Relaxed structures: AlSb

Biaxial strain was applied to AlSb in the (111) plane. Positive strain is tensile. The atoms and the rest of the lattice relaxed, so that the only stress is the imposed one.

AlSb (F-43m), relaxed in r2SCAN+SOC (VASP):
{"group": "F-43m", "cell": {"a": 6.184}, "sites": [["Al", "4a", 0, 0, 0], ["Sb", "4d", 0.25, 0.25, 0.75]]}

AlSb (F-43m), +1% biaxial strain in the (111) plane, relaxed in PBEsol (VASP):
{"group": "R3m", "cell": {"a": 4.405, "c": 10.624}, "sites": [["Al", "3a", 0, 0, 0.9992], ["Sb", "3a", 0, 0, 0.2508]]}

AlSb (F-43m), +1% biaxial strain in the (111) plane, relaxed in PBE (ABINIT):
{"group": "R3m", "cell": {"a": 4.445, "c": 10.728}, "sites": [["Al", "3a", 0, 0, 0.9993], ["Sb", "3a", 0, 0, 0.2507]]}

AlSb (F-43m), +1% biaxial strain in the (111) plane, relaxed in r2SCAN+SOC (VASP):
{"group": "R3m", "cell": {"a": 4.416, "c": 10.657}, "sites": [["Al", "3a", 0, 0, 0.9993], ["Sb", "3a", 0, 0, 0.2507]]}

AlSb (F-43m), +2% biaxial strain in the (111) plane, relaxed in PBEsol (VASP):
{"group": "R3m", "cell": {"a": 4.449, "c": 10.566}, "sites": [["Al", "3a", 0, 0, 0.9984], ["Sb", "3a", 0, 0, 0.2516]]}

AlSb (F-43m), +2% biaxial strain in the (111) plane, relaxed in PBE (ABINIT):
{"group": "R3m", "cell": {"a": 4.489, "c": 10.677}, "sites": [["Al", "3a", 0, 0, 0.9986], ["Sb", "3a", 0, 0, 0.2514]]}

AlSb (F-43m), +2% biaxial strain in the (111) plane, relaxed in r2SCAN+SOC (VASP):
{"group": "R3m", "cell": {"a": 4.46, "c": 10.605}, "sites": [["Al", "3a", 0, 0, 0.9986], ["Sb", "3a", 0, 0, 0.2514]]}

AlSb (F-43m), +3% biaxial strain in the (111) plane, relaxed in PBEsol (VASP):
{"group": "R3m", "cell": {"a": 4.493, "c": 10.511}, "sites": [["Al", "3a", 0, 0, 0.9977], ["Sb", "3a", 0, 0, 0.2523]]}

AlSb (F-43m), +3% biaxial strain in the (111) plane, relaxed in PBE (ABINIT):
{"group": "R3m", "cell": {"a": 4.533, "c": 10.628}, "sites": [["Al", "3a", 0, 0, 0.998], ["Sb", "3a", 0, 0, 0.252]]}

AlSb (F-43m), +3% biaxial strain in the (111) plane, relaxed in r2SCAN+SOC (VASP):
{"group": "R3m", "cell": {"a": 4.504, "c": 10.555}, "sites": [["Al", "3a", 0, 0, 0.9979], ["Sb", "3a", 0, 0, 0.2521]]}

AlSb (F-43m), +3% biaxial strain in the (111) plane, other dimensions held, relaxed in PBEsol (VASP):
{"group": "R3m", "cell": {"a": 4.493, "c": 10.684}, "sites": [["Al", "3a", 0, 0, 0.9986], ["Sb", "3a", 0, 0, 0.2514]]}

AlSb (F-43m), +3% biaxial strain in the (111) plane, other dimensions held, relaxed in PBE (ABINIT):
{"group": "R3m", "cell": {"a": 4.533, "c": 10.781}, "sites": [["Al", "3a", 0, 0, 0.9987], ["Sb", "3a", 0, 0, 0.2513]]}

AlSb (F-43m), +3% biaxial strain in the (111) plane, other dimensions held, relaxed in r2SCAN+SOC (VASP):
{"group": "R3m", "cell": {"a": 4.504, "c": 10.711}, "sites": [["Al", "3a", 0, 0, 0.9987], ["Sb", "3a", 0, 0, 0.2513]]}
